Relaxed structures: C

In a sheet of pure C, one C atom in 32 was replaced by N, O or P. All runs used one cell of 32 atoms, in which the atoms and the in-plane lattice relaxed.

O substituting for C in a sheet of C, 1 in 32, relaxed in r2SCAN (VASP):
32
Lattice="9.8317 0 0 -4.9159 8.5145 0 0 0 13.0006" pbc="T T F"
C 4.916 0.001 6.5
O 0 1.419 6.5
C 2.454 1.414 6.5
C 4.916 1.414 6.5
C 7.377 1.414 6.5
C 3.688 2.133 6.5
C 6.144 2.133 6.5
C 1.285 2.161 6.5
C 8.546 2.161 6.5
C -1.223 3.547 6.5
C 1.223 3.547 6.5
C 3.688 3.549 6.5
C 6.143 3.549 6.5
C 0 4.269 6.5
C 2.462 4.256 6.5
C 4.916 4.257 6.5
C 7.37 4.256 6.5
C -2.454 5.679 6.5
C 0 5.674 6.5
C 2.454 5.679 6.5
C 4.916 5.675 6.5
C -1.23 6.385 6.5
C 1.23 6.385 6.5
C 3.69 6.383 6.5
C 6.142 6.383 6.5
C -3.685 7.81 6.5
C -1.231 7.806 6.5
C 1.231 7.806 6.5
C 3.685 7.81 6.5
C 4.916 8.449 6.5
C -2.447 8.508 6.5
C 2.447 8.508 6.5

P substituting for C in a sheet of C, 1 in 32, spin-polarized, relaxed in r2SCAN (VASP):
32
Lattice="9.8852 0 0 -4.9426 8.5608 0 0 0 13.0006" pbc="T T F"
C 3.706 3.568 6.327
C 6.167 3.568 6.327
C 4.937 4.278 6.296
C 4.937 5.7 6.327
C 4.937 0 6.419
C 4.937 1.422 6.354
C 3.716 2.142 6.366
C 6.158 2.142 6.366
C 2.476 4.289 6.366
C 7.397 4.289 6.366
C -2.475 5.707 6.354
C -0.006 5.702 6.45
C 2.463 5.707 6.354
C -1.243 6.418 6.419
C 1.231 6.418 6.419
C 3.697 6.404 6.366
C 6.176 6.404 6.366
C -1.244 7.847 6.45
C 1.232 7.847 6.45
C 2.5 1.437 6.553
C 7.373 1.437 6.553
C -1.27 3.589 6.553
C 1.258 3.589 6.553
C -0.006 4.288 6.555
C -3.706 7.809 6.553
C 3.694 7.809 6.553
C -2.469 8.554 6.555
C 2.457 8.554 6.555
C 1.342 2.203 6.754
C 8.531 2.203 6.754
C 4.937 8.429 6.754
P -0.006 1.425 7.545
